Relaxed structures: ZrTi3Ni4In2Sb2

In ZrTi3Ni4In2Sb2, every Ni atom was replaced by Pd or Pt. Each began in the structure of ZrTi3Ni4In2Sb2, and the atoms and the lattice relaxed within its symmetry.

ZrTi3Pd4In2Sb2 (C2), relaxed in PBEsol:
{"group": "C2", "cell": {"a": 8.727, "b": 12.392, "c": 6.168, "beta": 134.95}, "sites": [["In", "2a", 0, 0, 0], ["In", "2b", 0, 0.2501, 0.5], ["Pd", "4c", 0.2459, 0.8733, 0.9854], ["Pd", "4c", 0.2475, 0.6266, 0.4931], ["Sb", "2a", 0, 0.4998, 0], ["Sb", "2b", 0, 0.7492, 0.5], ["Ti", "2a", 0, 0.2453, 0], ["Ti", "2a", 0, 0.7549, 0], ["Ti", "2b", 0, 0.0044, 0.5], ["Zr", "2b", 0, 0.4966, 0.5]]}

ZrTi3Pd4In2Sb2 (C2), relaxed in r2SCAN:
{"group": "C2", "cell": {"a": 8.788, "b": 12.485, "c": 6.21, "beta": 134.94}, "sites": [["In", "2a", 0, 0, 0], ["In", "2b", 0, 0.25, 0.5], ["Pd", "4c", 0.2458, 0.8732, 0.9856], ["Pd", "4c", 0.2482, 0.6267, 0.4937], ["Sb", "2a", 0, 0.4997, 0], ["Sb", "2b", 0, 0.7492, 0.5], ["Ti", "2a", 0, 0.2449, 0], ["Ti", "2a", 0, 0.7552, 0], ["Ti", "2b", 0, 0.0047, 0.5], ["Zr", "2b", 0, 0.4965, 0.5]]}

ZrTi3Pt4In2Sb2 (C2), relaxed in PBEsol:
{"group": "C2", "cell": {"a": 8.763, "b": 12.441, "c": 6.197, "beta": 134.97}, "sites": [["In", "2a", 0, 0, 0], ["In", "2b", 0, 0.2503, 0.5], ["Pt", "4c", 0.2457, 0.8732, 0.9859], ["Pt", "4c", 0.2483, 0.6266, 0.4941], ["Sb", "2a", 0, 0.4997, 0], ["Sb", "2b", 0, 0.7492, 0.5], ["Ti", "2a", 0, 0.2449, 0], ["Ti", "2a", 0, 0.7552, 0], ["Ti", "2b", 0, 0.0048, 0.5], ["Zr", "2b", 0, 0.4963, 0.5]]}

ZrTi3Pt4In2Sb2 (C2), relaxed in r2SCAN:
{"group": "C2", "cell": {"a": 8.815, "b": 12.516, "c": 6.234, "beta": 134.96}, "sites": [["In", "2a", 0, 0.9999, 0], ["In", "2b", 0, 0.2502, 0.5], ["Pt", "4c", 0.2456, 0.8731, 0.9858], ["Pt", "4c", 0.2486, 0.6266, 0.4943], ["Sb", "2a", 0, 0.4997, 0], ["Sb", "2b", 0, 0.7493, 0.5], ["Ti", "2a", 0, 0.2446, 0], ["Ti", "2a", 0, 0.7554, 0], ["Ti", "2b", 0, 0.0051, 0.5], ["Zr", "2b", 0, 0.4962, 0.5]]}

ZrTi3Pt4In2Sb2 (C2), held on the lattice of ZrTi3Ni4In2Sb2, relaxed in HSE06:
{"group": "C2", "cell": {"a": 8.392, "b": 11.888, "c": 5.936, "beta": 134.94}, "sites": [["In", "2a", 0, 0.0001, 0], ["In", "2b", 0, 0.2515, 0.5], ["Pt", "4c", 0.2448, 0.873, 0.9824], ["Pt", "4c", 0.2483, 0.6269, 0.4925], ["Sb", "2a", 0, 0.4999, 0], ["Sb", "2b", 0, 0.7481, 0.5], ["Ti", "2a", 0, 0.2453, 0], ["Ti", "2a", 0, 0.7548, 0], ["Ti", "2b", 0, 0.0043, 0.5], ["Zr", "2b", 0, 0.4963, 0.5]]}

ZrTi3Pt4In2Sb2 (C2), held on the lattice of ZrTi3Ni4In2Sb2, relaxed in PBEsol:
{"group": "C2", "cell": {"a": 8.367, "b": 11.847, "c": 5.92, "beta": 134.95}, "sites": [["In", "2a", 0, 0.9999, 0], ["In", "2b", 0, 0.2484, 0.5], ["Pt", "4c", 0.2387, 0.627, 0.9835], ["Pt", "4c", 0.2444, 0.3732, 0.4936], ["Sb", "2a", 0, 0.5001, 0], ["Sb", "2b", 0, 0.7519, 0.5], ["Ti", "2a", 0, 0.2456, 0], ["Ti", "2a", 0, 0.7543, 0], ["Ti", "2b", 0, 0.496, 0.5], ["Zr", "2b", 0, 0.0034, 0.5]]}

ZrTi3Pt4In2Sb2 (C2), held on the lattice of ZrTi3Ni4In2Sb2, relaxed in r2SCAN:
{"group": "C2", "cell": {"a": 8.422, "b": 11.927, "c": 5.959, "beta": 134.95}, "sites": [["In", "2a", 0, 0.9999, 0], ["In", "2b", 0, 0.2487, 0.5], ["Pt", "4c", 0.2386, 0.627, 0.9834], ["Pt", "4c", 0.2444, 0.3731, 0.4935], ["Sb", "2a", 0, 0.5001, 0], ["Sb", "2b", 0, 0.7517, 0.5], ["Ti", "2a", 0, 0.2453, 0], ["Ti", "2a", 0, 0.7546, 0], ["Ti", "2b", 0, 0.4958, 0.5], ["Zr", "2b", 0, 0.0036, 0.5]]}
